Crystal record: ZrV3C2N2 (P-6m2)

This crystal was built from CrMo3C2N2 (P-6m2; itself made from MoN by substitution) by replacing Mo by V, then replacing Cr by Zr.

How was it computed?
GPAW relaxed the cell in PBEsol, with GPAW's PBE PAW data sets, plane waves to 850 eV, Gaussian smearing of 0.1 eV. A copy was also relaxed with the machine-learned potential PET-OMat-S.

Computing times, on virtual CPUs of a shared Intel Xeon server
Method | k-points | One run
PBEsol (GPAW) | 15×15×3 | 1.7 min on 8 CPUs
PET-OMat-S | n/a | under 1 s on 1 CPU
PBEsol+DMFT (w2dynamics) | 22×22×6 | not given
One run is the wall time to compute the 8-atom cell from scratch, at fixed geometry with those k-points, plus any analysis of its bands, orbitals and charges, which differs between methods. DMFT's k-points and times are for primitive cells, which can have fewer atoms, and one run covers its bands and all the iterations of its loop.

The formation energy's elemental references include diamond-cubic C. The density of states is a broadened average over interpolated bands, and can be 20% or more from the value at the Fermi level itself. The spins were started parallel, and another order may lie lower.

Where are the atoms?
The crystal is hexagonal (P-6m2). Its primitive cell in POSCAR format:
ZrV3C2N2
1.0
2.9059 0 0
-1.453 2.5166 0
0 0 10.6546
C N Zr V
2 2 1 3
Direct
0.6667 0.3333 0.377
0.6667 0.3333 0.623
0.3333 0.6667 0.1425
0.3333 0.6667 0.8575
0 0 0
0 0 0.5
0 0 0.2587
0 0 0.7413

What is known of its stability?
At 0 K, PET-OMat-S finds no imaginary vibration in a supercell of 32 atoms.

What does the calculation predict?
Property | Method and value
Formation energy (eV/atom) | PBEsol gives −0.712, PET-OMat-S gives −0.698
Spin moment per atom (μB) | PBEsol gives 0.18
Volume per atom (Å³) | PBEsol gives 9.74, PET-OMat-S gives 9.90
Bulk modulus (GPa) | PET-OMat-S gives 274
Density of states at E_F (states/eV per atom) | PBEsol gives 0.71

It has no band gap in PBEsol, and the states at the Fermi level are mainly V d. RPA@PBEsol in the program VASP has no result, as its orbitals don't keep the cell's spin state. Dynamical mean-field theory (PBEsol+DMFT in w2dynamics; U = 5.8 eV and J = 0.64 eV on V d; a static U of 6 eV on N p) describes the paramagnet at 600 K. Such results depend on U and J, and some true Mott insulators stay metals. The paramagnet is a Fermi liquid. It has a mass enhancement of 1.4 and no large unscreened d moment.